Relaxed structures: YTaO4

Hydrostatic pressure was applied to YTaO4. The atoms and the lattice relaxed at each pressure.

YTaO4 (P2/c), at 5 GPa, relaxed in PBE (VASP):
{"group": "P2/c", "cell": {"a": 5.111, "b": 5.424, "c": 5.298, "beta": 96.52}, "sites": [["O", "4g", 0.2509, 0.0786, 0.597], ["O", "4g", 0.2659, 0.4389, 0.9905], ["Ta", "2f", 0.5, 0.3033, 0.75], ["Y", "2e", 0, 0.235, 0.25]]}

YTaO4 (P2/c), at 10 GPa, relaxed in PBE (VASP):
{"group": "P2/c", "cell": {"a": 5.075, "b": 5.345, "c": 5.257, "beta": 96.32}, "sites": [["O", "4g", 0.2525, 0.072, 0.5927], ["O", "4g", 0.2637, 0.4421, 0.9861], ["Ta", "2f", 0.5, 0.2992, 0.75], ["Y", "2e", 0, 0.2371, 0.25]]}

YTaO4 (P2/c), at 15 GPa, relaxed in PBE (VASP):
{"group": "P2/c", "cell": {"a": 5.043, "b": 5.279, "c": 5.215, "beta": 96.01}, "sites": [["O", "4g", 0.254, 0.0664, 0.5879], ["O", "4g", 0.2623, 0.4444, 0.9831], ["Ta", "2f", 0.5, 0.2951, 0.75], ["Y", "2e", 0, 0.2386, 0.25]]}
